Crystal record: Tl5Cl2Br3 (C2/m)

The starting structure is a calculated one from the Alexandria database (agm005592419).

Method
The geometry is from r2SCAN (our DFT code, 500 eV cutoff) under symmetry constraints. Single-point runs followed with the hybrid HSE06 (our DFT code). Values from PBEsol (our DFT code) follow a separate relaxation.

Computing times, on virtual CPUs of a shared AMD EPYC server
Method | k-points | One run
r2SCAN (our DFT code) | 6×6×6 | 2.7 min on 1 CPU
PBEsol (our DFT code) | 6×6×6 | 1.7 min on 1 CPU
r2SCAN+rVV10 (our DFT code) | 6×6×6 | 65 s on 2 CPUs
HSE06 (our DFT code) | 3×3×3 | 64 s on 2 CPUs
DD-r2SCANH (VASP) | 3×3×3 | not given
One run is the wall time to compute the 10-atom cell from scratch, at fixed geometry with those k-points, plus any analysis of its bands, orbitals and charges, which differs between methods. One run of DD-r2SCANH (VASP) leaves out the run for its permittivity.

Spin-orbit coupling is left out of the properties listed below, though the crystal holds Tl. The formation energy's elemental references include the Br2 molecule.

Structure
data_Tl5Cl2Br3
_symmetry_space_group_name_H-M 'C2/m'
_symmetry_Int_Tables_number 12
_cell_length_a 15.447
_cell_length_b 4.662
_cell_length_c 11.351
_cell_angle_alpha 90
_cell_angle_beta 119.39
_cell_angle_gamma 90
loop_
_atom_site_label
_atom_site_fract_x
_atom_site_fract_y
_atom_site_fract_z
Cl1 0.4026 0 0.0949
Br1 0 0 0.5
Br2 0.2075 0 0.2993
Tl1 0 0 0
Tl2 0.8033 0 0.1882
Tl3 0.5973 0 0.3912

Stability
At 0 K, r2SCAN finds no imaginary vibration at the zone centre.

Properties
Band gap (eV): r2SCAN gives 2.56, HSE06 gives 2.95, PBEsol gives 1.91
Formation energy (eV/atom): r2SCAN gives −1.103, PBEsol gives −0.919
Volume per atom (Å³): r2SCAN gives 35.61, PBEsol gives 33.78
Mean static permittivity: r2SCAN gives 18.2, PBEsol gives 19.5
Bulk modulus (GPa): PBEsol gives 22

In r2SCAN the valence edge is mainly Br p and Tl s; the conduction edge is mainly Tl p. BEEF-vdW in the program VASP disagrees on the volume per atom, giving 39.23 Å³. The hybrid DD-r2SCANH in the program VASP disagrees on the band gap, giving 3.72 eV.